Relaxed structures: LaAl2

In LaAl2, every Al atom was replaced by Mg, Ni or Rh. Each began in the structure of LaAl2, and the atoms and the lattice relaxed within its symmetry.

LaRh2 (Fd-3m), relaxed in PBE (Quantum ESPRESSO):
{"group": "Fd-3m", "origin": 2, "cell": {"a": 7.706}, "sites": [["La", "8a", 0.125, 0.125, 0.125], ["Rh", "16d", 0, 0, 0.5]]}

LaMg2 (Fd-3m), held on the lattice of LaAl2, relaxed in PBEsol (our DFT code):
{"group": "Fd-3m", "origin": 2, "cell": {"a": 8.059}, "sites": [["La", "8a", 0.125, 0.125, 0.125], ["Mg", "16d", 0, 0, 0.5]]}

LaMg2 (Fd-3m), held on the lattice of LaAl2, relaxed in PBE (Quantum ESPRESSO):
{"group": "Fd-3m", "origin": 2, "cell": {"a": 8.148}, "sites": [["La", "8a", 0.125, 0.125, 0.125], ["Mg", "16d", 0, 0, 0.5]]}
